Relaxed structures: Sr4Ni3P

In Sr4Ni3P, every P atom was replaced by As or Sb. Each began in the structure of Sr4Ni3P, and the atoms and the lattice relaxed within its symmetry.

Sr4Ni3P (Pmm2), relaxed in HSE06:
{"group": "Pmm2", "cell": {"a": 4.204, "b": 4.47, "c": 11.138}, "sites": [["Ni", "1a", 0, 0, 0.3011], ["Ni", "1b", 0, 0.5, 0.8345], ["Ni", "1c", 0.5, 0, 0.3937], ["P", "1d", 0.5, 0.5, 0.904], ["Sr", "1a", 0, 0, 0.002], ["Sr", "1b", 0, 0.5, 0.484], ["Sr", "1c", 0.5, 0, 0.7175], ["Sr", "1d", 0.5, 0.5, 0.2123]]}

Sr4Ni3As (Pmm2), relaxed in PBEsol:
{"group": "Pmm2", "cell": {"a": 4.228, "b": 4.471, "c": 10.725}, "sites": [["As", "1d", 0.5, 0.5, 0.9074], ["Ni", "1a", 0, 0, 0.3121], ["Ni", "1b", 0, 0.5, 0.8147], ["Ni", "1c", 0.5, 0, 0.3957], ["Sr", "1a", 0, 0, 0.0003], ["Sr", "1b", 0, 0.5, 0.4939], ["Sr", "1c", 0.5, 0, 0.7082], ["Sr", "1d", 0.5, 0.5, 0.2167]]}

Sr4Ni3As (Pmm2), relaxed in r2SCAN+rVV10:
{"group": "Pmm2", "cell": {"a": 4.255, "b": 4.525, "c": 10.753}, "sites": [["As", "1d", 0.5, 0.5, 0.9078], ["Ni", "1a", 0, 0, 0.3125], ["Ni", "1b", 0, 0.5, 0.8169], ["Ni", "1c", 0.5, 0, 0.3928], ["Sr", "1a", 0, 0, 0.0014], ["Sr", "1b", 0, 0.5, 0.4936], ["Sr", "1c", 0.5, 0, 0.7081], ["Sr", "1d", 0.5, 0.5, 0.2159]]}

Sr4Ni3As (Pmm2), relaxed in HSE06:
{"group": "Pmm2", "cell": {"a": 4.31, "b": 4.509, "c": 11.009}, "sites": [["As", "1d", 0.5, 0.5, 0.9079], ["Ni", "1a", 0, 0, 0.3089], ["Ni", "1b", 0, 0.5, 0.8234], ["Ni", "1c", 0.5, 0, 0.3926], ["Sr", "1a", 0, 0, 0.001], ["Sr", "1b", 0, 0.5, 0.4878], ["Sr", "1c", 0.5, 0, 0.7119], ["Sr", "1d", 0.5, 0.5, 0.2155]]}

Sr4Ni3Sb (Pmm2), relaxed in PBEsol:
{"group": "Pmm2", "cell": {"a": 4.336, "b": 4.576, "c": 10.834}, "sites": [["Ni", "1a", 0, 0, 0.322], ["Ni", "1b", 0, 0.5, 0.7961], ["Ni", "1c", 0.5, 0, 0.3953], ["Sb", "1d", 0.5, 0.5, 0.912], ["Sr", "1a", 0, 0, 0.0035], ["Sr", "1b", 0, 0.5, 0.4959], ["Sr", "1c", 0.5, 0, 0.6977], ["Sr", "1d", 0.5, 0.5, 0.2264]]}

Sr4Ni3Sb (Pmm2), relaxed in r2SCAN+rVV10:
{"group": "Pmm2", "cell": {"a": 4.375, "b": 4.634, "c": 10.84}, "sites": [["Ni", "1a", 0, 0, 0.3229], ["Ni", "1b", 0, 0.5, 0.7981], ["Ni", "1c", 0.5, 0, 0.3927], ["Sb", "1d", 0.5, 0.5, 0.9116], ["Sr", "1a", 0, 0, 0.0046], ["Sr", "1b", 0, 0.5, 0.4961], ["Sr", "1c", 0.5, 0, 0.697], ["Sr", "1d", 0.5, 0.5, 0.2261]]}

Sr4Ni3Sb (Pmm2), relaxed in HSE06:
{"group": "Pmm2", "cell": {"a": 4.455, "b": 4.628, "c": 10.968}, "sites": [["Ni", "1a", 0, 0, 0.3217], ["Ni", "1b", 0, 0.5, 0.804], ["Ni", "1c", 0.5, 0, 0.3949], ["Sb", "1d", 0.5, 0.5, 0.9096], ["Sr", "1a", 0, 0, 0.0011], ["Sr", "1b", 0, 0.5, 0.4938], ["Sr", "1c", 0.5, 0, 0.699], ["Sr", "1d", 0.5, 0.5, 0.2249]]}

Sr4Ni3As (Pmm2), held on the lattice of Sr4Ni3P, relaxed in r2SCAN:
{"group": "Pmm2", "cell": {"a": 4.175, "b": 4.526, "c": 10.922}, "sites": [["As", "1d", 0.5, 0.5, 0.9091], ["Ni", "1a", 0, 0, 0.3108], ["Ni", "1b", 0, 0.5, 0.8151], ["Ni", "1c", 0.5, 0, 0.3939], ["Sr", "1a", 0, 0, 0.0009], ["Sr", "1b", 0, 0.5, 0.4929], ["Sr", "1c", 0.5, 0, 0.7098], ["Sr", "1d", 0.5, 0.5, 0.2165]]}

Sr4Ni3As (Pmm2), held on the lattice of Sr4Ni3P, relaxed in PBEsol:
{"group": "Pmm2", "cell": {"a": 4.139, "b": 4.455, "c": 10.743}, "sites": [["As", "1d", 0.5, 0.5, 0.9092], ["Ni", "1a", 0, 0, 0.3102], ["Ni", "1b", 0, 0.5, 0.8109], ["Ni", "1c", 0.5, 0, 0.398], ["Sr", "1a", 0, 0, 0.0008], ["Sr", "1b", 0, 0.5, 0.4946], ["Sr", "1c", 0.5, 0, 0.7085], ["Sr", "1d", 0.5, 0.5, 0.2169]]}

Sr4Ni3As (Pmm2), held on the lattice of Sr4Ni3P, relaxed in r2SCAN+rVV10:
{"group": "Pmm2", "cell": {"a": 4.163, "b": 4.514, "c": 10.769}, "sites": [["As", "1d", 0.5, 0.5, 0.9091], ["Ni", "1a", 0, 0, 0.3109], ["Ni", "1b", 0, 0.5, 0.8133], ["Ni", "1c", 0.5, 0, 0.395], ["Sr", "1a", 0, 0, 0.0018], ["Sr", "1b", 0, 0.5, 0.4945], ["Sr", "1c", 0.5, 0, 0.7083], ["Sr", "1d", 0.5, 0.5, 0.2161]]}

Sr4Ni3As (Pmm2), held on the lattice of Sr4Ni3P, relaxed in HSE06:
{"group": "Pmm2", "cell": {"a": 4.203, "b": 4.47, "c": 11.138}, "sites": [["As", "1d", 0.5, 0.5, 0.9083], ["Ni", "1a", 0, 0, 0.3066], ["Ni", "1b", 0, 0.5, 0.8205], ["Ni", "1c", 0.5, 0, 0.3956], ["Sr", "1a", 0, 0, 0.0005], ["Sr", "1b", 0, 0.5, 0.488], ["Sr", "1c", 0.5, 0, 0.7129], ["Sr", "1d", 0.5, 0.5, 0.2166]]}
